Orthorhombic LiCdNi2F7 from first principles

The starting structure is that of NaCdZn2F7 (Imma), with Zn replaced by Ni, and Na replaced by Li.

Method
VASP relaxed the atoms and the lattice in PBE+U, with PBE PAW potentials (Li_sv, F, Ni_pv, Cd), a 520 eV cutoff, Gaussian smearing of 0.05 eV, U = 6.2 eV on Ni d and 4×4×4 k-points along the computed cell's own vectors. r2SCAN was run once at that geometry, with no U, from the same starting spins. The spins are collinear and spin–orbit coupling is left out, so no moment has an orbital part. An atom's moment is the part within a sphere round it, so the atoms' moments needn't add up to the cell's. In a test, such moments on V to Ni lay typically 0.2 to 0.4 μB from measured ordered moments. In a test, a search of spin orders like the one below ended with antiparallel spins for three in four known antiferromagnets, and with parallel ones for seven in eight ferromagnets.

Computing times, on virtual CPUs of a shared server
Method | k-points | Work | Runs | Total CPU time
PBE+U (VASP) | 4×4×4 | 1 cell of 22 atoms, relaxed | 6 | 5.1 h
r2SCAN (VASP) | 4×4×4 | 1 cell of 22 atoms, fixed geometry | 1 | 3 h
A total includes any relaxation, mostly from another method's geometry, and further runs for band edges, spin states, other properties or references, whose cells and meshes can differ.

A machine-learned potential finds that the relaxed structure, once disturbed, distorts and gains about 9 meV per atom or more. The PBE+U formation energy is against the pure elements, each relaxed by the same method but with no U on Ni. It includes the fitted corrections of Wang et al. (2021) that the Materials Project uses: −0.462 eV for each F and −2.541 eV for each Ni. In a test on known compounds, such values lay typically 0.05 eV per atom from measured enthalpies, and over 0.18 in one case of ten. It doesn't show whether the crystal is stable against other compounds.

Results
Net spin moment of the 22-atom cell: PBE+U gives 0.00 μB, r2SCAN gives 0.00 μB
Formation energy: PBE+U gives −2.500 eV/atom
Volume: PBE+U gives 12.19 Å³ per atom

In PBE+U the state given has antiparallel spins that cancel, and a gap at the computed k-points. Its spins started with sizes of 3 μB on Ni. The crystal was first relaxed from a start with parallel spins, and two other patterns of signs were then tried at that geometry. The lower lay 6 meV per atom of Ni below the first state, so it was relaxed in its turn and is the one given. The first had parallel spins, with a net moment of 8.00 μB for this cell. So small a difference leaves the true order open. The relaxation kept the symmetry of the atoms and their starting spins. Any distortions of under 0.02 Å were then averaged out.

Structure
The crystal is orthorhombic (Imma). Its 22-atom cell in JSON:
{"lattice_angstrom": [[-3.5759, 3.668, 5.1097], [3.5759, -3.668, 5.1097], [3.5759, 3.668, -5.1097]], "species": ["Li", "Li", "F", "F", "F", "F", "F", "F", "F", "F", "F", "F", "F", "F", "F", "F", "Ni", "Ni", "Ni", "Ni", "Cd", "Cd"], "fractional": [[0.0, 0.0, 0.5], [0.0, 0.5, 0.0], [0.8327, 0.5897, 0.671], [0.4187, 0.1617, 0.829], [0.8283, 0.5783, 0.25], [0.4127, 0.1627, 0.25], [0.8327, 0.1617, 0.243], [0.4187, 0.5897, 0.257], [0.1673, 0.4103, 0.329], [0.5813, 0.8383, 0.171], [0.1717, 0.4217, 0.75], [0.5873, 0.8373, 0.75], [0.1673, 0.8383, 0.757], [0.5813, 0.4103, 0.743], [0.1164, 0.8664, 0.25], [0.8836, 0.1336, 0.75], [0.5, 0.5, 0.5], [0.5, 0.0, 0.0], [0.5, 0.5, 0.0], [0.0, 0.5, 0.5], [0.0, 0.0, 0.0], [0.5, 0.0, 0.5]]}

Spin moments in μB, in the same order of atoms:
PBE+U: 0.00 0.00 0.00 0.00 0.00 0.00 −0.05 0.05 0.00 0.00 0.00 0.00 −0.05 0.05 0.00 0.00 1.83 −1.83 1.83 −1.83 0.00 0.00
r2SCAN: 0.00 0.00 0.00 0.00 0.00 0.00 −0.07 0.07 0.00 0.00 0.00 0.00 −0.07 0.07 0.00 0.00 1.75 −1.75 1.75 −1.75 0.00 0.00